HgMg3S2Te2 (P3m1)

HgMg3S2Te2 was derived from HgZn3S2Te2 (P3m1; itself made from ZnTe by substitution) by replacing Zn by Mg.

Method
Structure relaxed by PBEsol in the program VASP. Relaxed separately: the machine-learned potential PET-OMat-S.

Computing times, on virtual CPUs of a shared server
Method | k-points | One run
PBEsol (VASP) | 10×10×3 | 2.5 min on 2 CPUs
PET-OMat-S | n/a | under 1 s on 1 CPU
One run is the wall time to compute the 8-atom cell from scratch, at fixed geometry with those k-points, plus any analysis of its bands, orbitals and charges, which differs between methods.

Spin-orbit coupling is left out of the properties listed below, though the crystal holds Hg and Te. The formation energy's elemental references include the S8 molecule.

Structure
data_HgMg3S2Te2
_symmetry_space_group_name_H-M 'P3m1'
_symmetry_Int_Tables_number 156
_cell_length_a 4.304
_cell_length_b 4.304
_cell_length_c 13.951
_cell_angle_alpha 90
_cell_angle_beta 90
_cell_angle_gamma 120
loop_
_atom_site_label
_atom_site_fract_x
_atom_site_fract_y
_atom_site_fract_z
S1 0.3333 0.6667 0.1984
S2 0.3333 0.6667 0.6904
Mg1 0.6667 0.3333 0.235
Mg2 0.3333 0.6667 0.5153
Mg3 0.6667 0.3333 0.7282
Te1 0.6667 0.3333 0.4366
Te2 0.6667 0.3333 0.9302
Hg1 0.3333 0.6667 0.0159

Hg has 1 S at 2.55 and 3 Te at 2.76 Å.

Properties
Property | PBEsol | PET-OMat-S
Band gap (eV) | 0.50 | n/a
Formation energy (eV/atom) | −0.848 | −0.862
Volume per atom (Å³) | 27.97 | 29.04
Bulk modulus (GPa) | n/a | 40
Harmonic-mean electron mass (m_e) | 0.125 | n/a
Harmonic-mean hole mass (m_e) | 0.23 | n/a

In PBEsol the gap is direct; the valence edge is mainly Te p; the conduction edge is mainly S s, Mg s and Te s.

Stability
At 0 K, PET-OMat-S finds a vibration that is very soft or unstable.